Relaxed structures: Sr2Fe2BiAsN

In Sr2Fe2BiAsN, every As atom was replaced by P or Sb. Each began in the structure of Sr2Fe2BiAsN, and the atoms and the lattice relaxed within its symmetry.

Sr2Fe2BiAsN (Cm), spin-polarized, relaxed in PBEsol:
{"group": "Cm", "cell": {"a": 11.426, "b": 4.064, "c": 7.342, "beta": 124.1}, "sites": [["As", "2a", 0.3085, 0.5, 0.2528], ["Bi", "2a", 0.1767, 0, 0.7169], ["Fe", "2a", 0.1789, 0, 0.0765], ["Fe", "2a", 0.3353, 0.5, 0.9586], ["N", "2a", 0.005, 0, 0.0093], ["Sr", "2a", 0.0478, 0.5, 0.2763], ["Sr", "2a", 0.4479, 0, 0.7096]]}

Sr2Fe2BiSbN (Cm), held on the lattice of Sr2Fe2BiAsN, spin-polarized, relaxed in PBEsol:
{"group": "Cm", "cell": {"a": 11.426, "b": 4.064, "c": 7.343, "beta": 124.09}, "sites": [["Bi", "2a", 0.3235, 0.5, 0.2855], ["Fe", "2a", 0.1671, 0, 0.0533], ["Fe", "2a", 0.3278, 0.5, 0.9358], ["N", "2a", 0.4983, 0.5, 0.9974], ["Sb", "2a", 0.1812, 0, 0.7237], ["Sr", "2a", 0.0481, 0.5, 0.2784], ["Sr", "2a", 0.454, 0, 0.7259]]}
